Relaxed structures: In2Si2O7

In In2Si2O7, every In atom was replaced by Sc, Y or Lu. Each began in the structure of In2Si2O7, and the atoms and the lattice relaxed within its symmetry.

In2Si2O7 (C2/m), relaxed in PBE:
{"group": "C2/m", "cell": {"a": 6.72, "b": 8.746, "c": 4.763, "beta": 102.97}, "sites": [["In", "4g", 0, 0.3083, 0], ["O", "2c", 0, 0, 0.5], ["O", "4i", 0.1103, 0.5, 0.284], ["O", "8j", 0.2339, 0.1554, 0.2183], ["Si", "4i", 0.2191, 0, 0.4091]]}

Sc2Si2O7 (C2/m), relaxed in PBE:
{"group": "C2/m", "cell": {"a": 6.551, "b": 8.578, "c": 4.733, "beta": 102.93}, "sites": [["O", "2c", 0, 0, 0.5], ["O", "4i", 0.1053, 0.5, 0.28], ["O", "8j", 0.2348, 0.1576, 0.2114], ["Sc", "4g", 0, 0.3103, 0], ["Si", "4i", 0.2238, 0, 0.4066]]}

Lu2Si2O7 (C2/m), held on the lattice of In2Si2O7, relaxed in PBE:
{"group": "C2/m", "cell": {"a": 6.72, "b": 8.746, "c": 4.763, "beta": 102.97}, "sites": [["Lu", "4g", 0, 0.3066, 0], ["O", "2c", 0, 0, 0.5], ["O", "4i", 0.1125, 0.5, 0.283], ["O", "8j", 0.2383, 0.1533, 0.2214], ["Si", "4i", 0.2213, 0, 0.4116]]}
